Relaxed structures: TiS3

In TiS3, one S atom in 24 (site 2 of 3) was replaced by Te or Bi. All runs used one cell of 32 atoms, in which the atoms and the lattice relaxed.

Te substituting for S (site 2 of 3) in TiS3 (P21/m), 1 in 24, relaxed in r2SCAN+D3(BJ) (VASP):
32
Lattice="-4.9972 6.8245 0.0087 -4.9972 -6.8245 0.0087 3.8101 0 8.8039" pbc="T T T"
S -3.341 -2.563 1.55
S -5.365 -2.55 1.607
S -3.343 0.844 1.574
S -0.368 0.844 1.598
S -8.338 0.857 1.559
S -5.369 0.854 1.586
S -5.369 4.265 1.586
S -3.343 4.274 1.574
Ti -4.336 -4.265 3.077
Ti -4.336 -0.857 3.077
Ti 0.661 -0.849 3.068
Ti -4.348 2.559 3.077
S -1.863 -4.265 3.98
S -6.829 -0.856 3.967
S -1.832 -0.85 3.958
S -1.856 2.559 3.952
S -4.331 -2.561 4.842
S -4.336 0.846 4.833
S 0.666 0.855 4.833
S -4.336 4.272 4.833
Ti -1.837 -2.536 5.736
Ti -6.834 0.83 5.745
Ti -1.847 0.857 5.715
Ti -1.847 4.261 5.715
S -0.68 -4.265 7.079
S -0.804 2.559 7.142
S 2.14 -0.906 7.206
S -2.857 -0.801 7.215
S -0.833 -0.836 7.242
S -5.83 -0.87 7.251
S -2.834 2.559 7.285
Te -2.972 -4.265 7.677

Te substituting for S (site 2 of 3) in TiS3 (P21/m), 1 in 24, relaxed in rev-vdW-DF2 (VASP):
32
Lattice="-4.9897 6.8133 0.0099 -4.9897 -6.8133 0.0099 3.8022 0 8.8084" pbc="T T T"
S -3.326 -2.56 1.541
S -5.378 -2.546 1.606
S -3.325 0.843 1.57
S -0.388 0.843 1.596
S -8.316 0.856 1.551
S -5.378 0.851 1.583
S -5.378 4.259 1.583
S -3.325 4.267 1.57
Ti -4.334 -4.258 3.074
Ti -4.331 -0.857 3.073
Ti 0.659 -0.846 3.063
Ti -4.344 2.555 3.073
S -1.855 2.555 3.948
S -1.86 -4.258 3.975
S -6.819 -0.854 3.964
S -1.83 -0.849 3.954
S -4.33 0.843 4.843
S 0.665 0.855 4.844
S -4.33 4.267 4.843
S -4.325 -2.559 4.854
Ti -1.833 -2.531 5.746
Ti -1.846 0.856 5.726
Ti -1.846 4.254 5.726
Ti -6.823 0.828 5.756
S -0.655 -4.258 7.074
S -0.785 2.555 7.145
S 2.12 -0.902 7.216
S -2.87 -0.801 7.226
S -5.808 -0.87 7.266
S -0.819 -0.834 7.256
S -2.847 2.555 7.303
Te -2.973 -4.258 7.704

Te substituting for S (site 2 of 3) in TiS3 (P21/m), 1 in 24, relaxed in SCAN+rVV10 (VASP):
32
Lattice="-5.0128 6.8316 0.0216 -5.0128 -6.8316 0.0216 3.7994 0 8.845" pbc="T T T"
S -5.392 -2.553 1.63
S -3.362 -2.567 1.598
S -3.366 0.845 1.61
S -0.379 0.845 1.609
S -8.375 0.859 1.62
S -5.397 0.852 1.615
S -5.397 4.272 1.615
S -3.366 4.279 1.61
Ti -4.367 -4.27 3.113
Ti -4.365 -0.86 3.113
Ti 0.648 -0.848 3.091
Ti -4.379 2.562 3.107
S -1.88 -4.27 4.014
S -6.862 -0.857 4.011
S -1.849 -0.851 3.99
S -1.875 2.562 3.983
S -4.356 -2.564 4.878
S -4.361 0.848 4.869
S 0.657 0.856 4.857
S -4.361 4.276 4.869
Ti -1.871 0.859 5.746
Ti -1.871 4.265 5.746
Ti -1.851 -2.532 5.771
Ti -6.864 0.825 5.793
S -0.697 -4.27 7.111
S 2.145 -0.906 7.237
S -0.815 2.562 7.167
S -5.851 -0.879 7.291
S -2.868 -0.802 7.258
S -0.838 -0.829 7.27
S -2.854 2.562 7.314
Te -2.999 -4.27 7.707

Bi substituting for S (site 2 of 3) in TiS3 (P21/m), 1 in 24, spin-polarized, relaxed in r2SCAN+D3(BJ) (VASP):
32
Lattice="-5.0075 6.7793 0.0367 -5.0075 -6.7793 0.0367 3.7688 0 8.8134" pbc="T T T"
S -5.406 -2.541 1.636
S -3.383 -2.548 1.56
S -5.399 0.842 1.618
S -3.374 0.837 1.598
S -0.399 0.846 1.599
S -8.39 0.853 1.597
S -5.399 4.243 1.618
S -3.374 4.247 1.598
Ti -4.364 -4.237 3.109
Ti -4.359 -0.864 3.117
Ti 0.648 -0.83 3.081
Ti -4.37 2.542 3.11
S -1.875 -4.237 3.959
S -6.862 -0.866 4.003
S -1.855 -0.829 3.966
S -1.88 2.542 3.978
S -4.35 -2.57 4.894
S -4.356 0.832 4.868
S 0.658 0.875 4.857
S -4.356 4.252 4.868
Ti -1.844 -2.528 5.709
Ti -6.851 0.833 5.746
Ti -1.911 0.851 5.744
Ti -1.911 4.233 5.744
S -0.729 -4.237 7.113
S -0.828 -0.821 7.218
S -0.88 2.542 7.182
S -5.836 -0.874 7.255
S -2.846 -0.927 7.324
S 2.161 -0.768 7.287
S -2.932 2.542 7.306
Bi -3.089 -4.237 7.929

Bi substituting for S (site 2 of 3) in TiS3 (P21/m), 1 in 24, spin-polarized, relaxed in rev-vdW-DF2 (VASP):
32
Lattice="-5.0008 6.7281 0.0326 -5.0008 -6.7281 0.0326 3.7713 0 8.8633" pbc="T T T"
S -5.408 -2.524 1.637
S -3.355 -2.527 1.558
S -8.356 0.845 1.59
S -5.396 0.834 1.617
S -3.343 0.833 1.603
S -0.407 0.842 1.604
S -5.396 4.212 1.617
S -3.343 4.213 1.603
Ti -4.349 -4.205 3.113
Ti -4.343 -0.86 3.124
Ti 0.657 -0.822 3.091
Ti -4.355 2.523 3.117
S -1.867 -4.205 3.957
S -6.848 -0.865 4.004
S -1.847 -0.817 3.972
S -1.862 2.523 3.993
S -4.339 -2.551 4.926
S -4.35 0.824 4.899
S 0.662 0.869 4.894
S -4.35 4.222 4.899
Ti -1.851 -2.506 5.715
Ti -6.851 0.824 5.747
Ti -1.927 0.851 5.777
Ti -1.927 4.195 5.777
S -0.71 -4.205 7.132
S -0.811 -0.824 7.236
S -0.87 2.523 7.222
S -5.812 -0.858 7.269
S -2.848 -0.982 7.413
S 2.153 -0.7 7.38
S -2.955 2.523 7.366
Bi -3.078 -4.205 8.002
